Relaxed structures: MgSi2

One point defect at a time was put into MgSi2: Mg vacancy; Mg interstitial; O interstitial. The perfect cell has 48 atoms. Its lattice was held, and the atoms relaxed.

A neutral Mg vacancy in MgSi2 (R-3m), 48-atom cell, relaxed in PBEsol (VASP):
{"group": "R-3m", "cell": {"a": 14.869, "c": 14.27}, "sites": [["Mg", "9d", 0, 0.5, 0.5], ["Mg", "18g", 0, 0.2517, 0.5], ["Mg", "18h", 0.0809, 0.1619, 0.1703], ["Si", "6c", 0, 0, 0.3113], ["Si", "18h", 0.0015, 0.5008, 0.7019], ["Si", "18h", 0.0829, 0.1657, 0.964], ["Si", "18h", 0.084, 0.1679, 0.3737], ["Si", "36i", 0.0001, 0.2496, 0.2988]]}

A neutral Mg interstitial in MgSi2 (R-3m), 48-atom cell, relaxed in PBEsol (VASP):
{"group": "R3m", "cell": {"a": 14.869, "c": 14.27}, "sites": [["Mg", "3a", 0, 0, 0.3926], ["Mg", "3a", 0, 0, 0.9993], ["Mg", "9b", 0.0806, 0.1611, 0.6669], ["Mg", "9b", 0.1684, 0.3367, 0.3328], ["Mg", "9b", 0.2057, 0.1028, 0.329], ["Mg", "18c", 0.0032, 0.2485, 0.0009], ["Si", "3a", 0, 0, 0.2108], ["Si", "3a", 0, 0, 0.8024], ["Si", "9b", 0.0025, 0.5013, 0.8063], ["Si", "9b", 0.0851, 0.1702, 0.8674], ["Si", "9b", 0.0902, 0.1805, 0.4646], ["Si", "9b", 0.1623, 0.0812, 0.1303], ["Si", "9b", 0.1633, 0.0816, 0.5336], ["Si", "9b", 0.1699, 0.3398, 0.5461], ["Si", "18c", 0.083, 0.4116, 0.8663], ["Si", "18c", 0.0869, 0.416, 0.4601]]}

A neutral O interstitial in MgSi2 (R-3m), 48-atom cell, relaxed in PBEsol (VASP):
{"group": "R3m", "cell": {"a": 14.869, "c": 14.27}, "sites": [["Mg", "3a", 0, 0, 0.9916], ["Mg", "9b", 0.0038, 0.5019, 0.0037], ["Mg", "9b", 0.084, 0.168, 0.6704], ["Mg", "9b", 0.1583, 0.0791, 0.3378], ["Mg", "18c", 0.0058, 0.2555, 0.0015], ["O", "3a", 0, 0, 0.3052], ["Si", "3a", 0, 0, 0.1855], ["Si", "3a", 0, 0, 0.7986], ["Si", "9b", 0.0846, 0.1692, 0.8681], ["Si", "9b", 0.0852, 0.1705, 0.4724], ["Si", "9b", 0.1664, 0.0832, 0.5406], ["Si", "9b", 0.1673, 0.3346, 0.1349], ["Si", "9b", 0.1679, 0.3359, 0.5442], ["Si", "9b", 0.1679, 0.084, 0.1242], ["Si", "18c", 0.0824, 0.4138, 0.4664], ["Si", "18c", 0.0868, 0.4193, 0.8703]]}
